Relaxed structures: ScO

Films of ScO with (11-20) faces were cut to different thicknesses. Each has the bulk's composition, and bare surfaces. The in-plane lattice was held at the bulk's, and all atoms relaxed.

ScO (R-3m), relaxed in r2SCAN+D3(BJ)-ATM:
{"group": "R-3m", "cell": {"a": 3.281, "c": 18.16}, "sites": [["O", "6c", 0, 0, 0.1117], ["Sc", "3a", 0, 0, 0], ["Sc", "3b", 0, 0, 0.5]]}

The (11-20) surface of ScO (R-3m), 4.9 Å film, relaxed in r2SCAN:
12
Lattice="6.3517 0.0116 0 -1.7162 5.4376 0 0 0 16.2787" pbc="T T F"
Sc -0.858 2.719 6.479
Sc 3.176 0.006 6.628
O 3.645 1.975 6.55
O 0.99 3.474 6.55
Sc 0 0 8.139
O 1.935 0.59 8.139
Sc 2.318 2.725 8.139
O 2.7 4.859 8.139
Sc 3.176 0.006 9.65
O 3.645 1.975 9.729
O 0.99 3.474 9.729
Sc -0.858 2.719 9.799

The (11-20) surface of ScO (R-3m), 4.9 Å film, relaxed in PBEsol:
12
Lattice="6.2893 0 0 -1.7093 5.4156 0 0 0 16.2787" pbc="T T F"
O 3.601 1.962 6.541
Sc -0.855 2.708 6.504
O 0.979 3.454 6.541
Sc 3.145 0 6.636
Sc 0 0 8.139
O 1.916 0.584 8.139
Sc 2.29 2.708 8.139
O 2.664 4.832 8.139
Sc 3.145 0 9.643
O 3.601 1.962 9.738
O 0.979 3.454 9.738
Sc -0.855 2.708 9.775

The (11-20) surface of ScO (R-3m), 4.9 Å film, relaxed in r2SCAN+D3(BJ)-ATM:
12
Lattice="6.3429 0.0155 0 -1.7105 5.4196 0 0 0 16.2787" pbc="T T F"
Sc -0.855 2.71 6.48
Sc 3.171 0.008 6.627
O 3.639 1.975 6.551
O 0.993 3.46 6.551
Sc 0 0 8.139
O 1.933 0.589 8.139
Sc 2.316 2.718 8.139
O 2.7 4.846 8.139
Sc 3.171 0.008 9.652
O 3.639 1.975 9.728
O 0.993 3.46 9.728
Sc -0.855 2.71 9.799

The (11-20) surface of ScO (R-3m), 6.6 Å film, relaxed in r2SCAN:
16
Lattice="6.3517 0.0116 0 -1.7162 5.4376 0 0 0 17.9181" pbc="T T F"
O 3.64 1.958 6.476
Sc -0.858 2.719 6.468
O 0.995 3.491 6.476
Sc 3.176 0.006 6.772
Sc 2.318 2.725 7.922
Sc 0 0 8.242
O 1.932 0.624 8.189
O 2.704 4.825 8.189
O 3.562 2.106 9.729
Sc -0.858 2.719 9.676
O 1.074 3.343 9.729
Sc 3.176 0.006 9.996
Sc 2.318 2.725 11.146
Sc 0 0 11.45
O 1.853 0.773 11.442
O 2.782 4.677 11.442

The (11-20) surface of ScO (R-3m), 6.6 Å film, relaxed in PBEsol:
16
Lattice="6.2893 0 0 -1.7093 5.4156 0 0 0 17.9181" pbc="T T F"
O 3.6 1.943 6.474
Sc -0.855 2.708 6.511
O 0.98 3.473 6.474
Sc 3.145 0 6.784
Sc 2.29 2.708 7.925
Sc 0 0 8.248
O 1.91 0.62 8.193
O 2.67 4.795 8.193
O 3.524 2.088 9.725
Sc -0.855 2.708 9.67
O 1.056 3.328 9.725
Sc 3.145 0 9.994
Sc 2.29 2.708 11.134
Sc 0 0 11.407
O 1.835 0.765 11.444
O 2.745 4.651 11.444

The (11-20) surface of ScO (R-3m), 6.6 Å film, relaxed in r2SCAN+D3(BJ)-ATM:
16
Lattice="6.3429 0.0155 0 -1.7105 5.4196 0 0 0 17.9181" pbc="T T F"
O 3.635 1.957 6.477
Sc -0.855 2.71 6.472
O 0.997 3.478 6.477
Sc 3.171 0.008 6.77
Sc 2.316 2.718 7.927
Sc 0 0 8.243
O 1.93 0.622 8.191
O 2.703 4.813 8.191
O 3.558 2.103 9.727
Sc -0.855 2.71 9.676
O 1.075 3.332 9.727
Sc 3.171 0.008 9.991
Sc 2.316 2.718 11.148
Sc 0 0 11.446
O 1.853 0.768 11.441
O 2.78 4.667 11.441

The (11-20) surface of ScO (R-3m), 8.2 Å film, relaxed in r2SCAN:
20
Lattice="6.3517 0.0116 0 -1.7162 5.4376 0 0 0 19.5575" pbc="T T F"
O 3.648 1.974 6.545
Sc -0.858 2.719 6.487
O 0.988 3.475 6.545
Sc 3.176 0.006 6.683
Sc 2.318 2.725 8.047
O 1.933 0.602 8.138
O 2.702 4.847 8.138
Sc 0 0 8.163
Sc 3.176 0.006 9.779
O 3.547 2.113 9.779
Sc -0.858 2.719 9.779
O 1.088 3.336 9.779
Sc 0 0 11.394
O 1.933 0.602 11.419
O 2.702 4.847 11.419
Sc 2.318 2.725 11.51
Sc 3.176 0.006 12.874
O 3.648 1.974 13.012
O 0.988 3.475 13.012
Sc -0.858 2.719 13.071

The (11-20) surface of ScO (R-3m), 8.2 Å film, relaxed in PBEsol:
20
Lattice="6.2893 0 0 -1.7093 5.4156 0 0 0 19.5575" pbc="T T F"
O 3.604 1.961 6.539
Sc -0.855 2.708 6.518
O 0.977 3.454 6.539
Sc 3.145 0 6.696
O 1.912 0.597 8.145
Sc 2.29 2.708 8.051
O 2.668 4.819 8.145
Sc 0 0 8.182
Sc 3.145 0 9.779
O 3.508 2.099 9.779
Sc -0.855 2.708 9.779
O 1.072 3.317 9.779
Sc 0 0 11.375
O 1.912 0.597 11.413
O 2.668 4.819 11.413
Sc 2.29 2.708 11.506
Sc 3.145 0 12.862
O 3.604 1.961 13.019
Sc -0.855 2.708 13.04
O 0.977 3.454 13.019

The (11-20) surface of ScO (R-3m), 8.2 Å film, relaxed in r2SCAN+D3(BJ)-ATM:
20
Lattice="6.3429 0.0155 0 -1.7105 5.4196 0 0 0 19.5575" pbc="T T F"
O 3.642 1.974 6.548
Sc -0.855 2.71 6.494
O 0.99 3.461 6.548
Sc 3.171 0.008 6.685
O 1.931 0.601 8.142
Sc 2.316 2.718 8.052
O 2.702 4.834 8.142
Sc 0 0 8.168
Sc 3.171 0.008 9.779
O 3.544 2.11 9.779
Sc -0.855 2.71 9.779
O 1.088 3.325 9.779
Sc 0 0 11.39
O 1.931 0.601 11.416
O 2.702 4.834 11.416
Sc 2.316 2.718 11.505
Sc 3.171 0.008 12.873
O 3.642 1.974 13.01
O 0.99 3.461 13.01
Sc -0.855 2.71 13.063

The (11-20) surface of ScO (R-3m), 9.8 Å film, relaxed in r2SCAN:
24
Lattice="6.3517 0.0116 0 -1.7162 5.4376 0 0 0 21.1968" pbc="T T F"
Sc -0.858 2.719 6.435
O 3.643 1.966 6.503
O 0.992 3.483 6.503
Sc 3.176 0.006 6.719
Sc 2.318 2.725 7.983
Sc 0 0 8.173
O 1.932 0.607 8.164
O 2.704 4.842 8.164
O 3.552 2.113 9.742
Sc -0.858 2.719 9.713
O 1.084 3.336 9.742
Sc 3.176 0.006 9.877
Sc 2.318 2.725 11.319
Sc 0 0 11.484
O 1.942 0.617 11.455
O 2.693 4.832 11.455
O 3.562 2.123 13.033
Sc -0.858 2.719 13.024
O 1.074 3.326 13.033
Sc 3.176 0.006 13.214
Sc 2.318 2.725 14.478
O 1.851 0.764 14.694
O 2.785 4.685 14.694
Sc 0 0 14.762

The (11-20) surface of ScO (R-3m), 9.8 Å film, relaxed in PBEsol:
24
Lattice="6.2893 0 0 -1.7093 5.4156 0 0 0 21.1968" pbc="T T F"
O 3.599 1.95 6.499
Sc -0.855 2.708 6.483
O 0.981 3.465 6.499
Sc 3.145 0 6.74
Sc 2.29 2.708 7.99
Sc 0 0 8.215
O 1.911 0.602 8.18
O 2.669 4.814 8.18
O 3.513 2.097 9.74
Sc -0.855 2.708 9.716
O 1.067 3.318 9.74
Sc 3.145 0 9.884
Sc 2.29 2.708 11.312
Sc 0 0 11.481
O 1.922 0.611 11.457
O 2.658 4.805 11.457
O 3.524 2.106 13.017
Sc -0.855 2.708 12.982
O 1.056 3.31 13.017
Sc 3.145 0 13.207
Sc 2.29 2.708 14.457
Sc 0 0 14.714
O 1.835 0.758 14.698
O 2.745 4.658 14.698

The (11-20) surface of ScO (R-3m), 9.8 Å film, relaxed in r2SCAN+D3(BJ)-ATM:
24
Lattice="6.3429 0.0155 0 -1.7105 5.4196 0 0 0 21.1968" pbc="T T F"
Sc -0.855 2.71 6.444
O 3.638 1.966 6.508
O 0.995 3.469 6.508
Sc 3.171 0.008 6.722
Sc 2.316 2.718 7.991
Sc 0 0 8.18
O 1.929 0.606 8.17
O 2.703 4.829 8.17
O 3.549 2.11 9.744
Sc -0.855 2.71 9.717
O 1.084 3.325 9.744
Sc 3.171 0.008 9.877
Sc 2.316 2.718 11.32
Sc 0 0 11.48
O 1.939 0.616 11.453
O 2.693 4.819 11.453
O 3.558 2.119 13.027
Sc -0.855 2.71 13.017
O 1.074 3.316 13.027
Sc 3.171 0.008 13.206
Sc 2.316 2.718 14.475
O 1.85 0.759 14.688
O 2.783 4.676 14.688
Sc 0 0 14.753
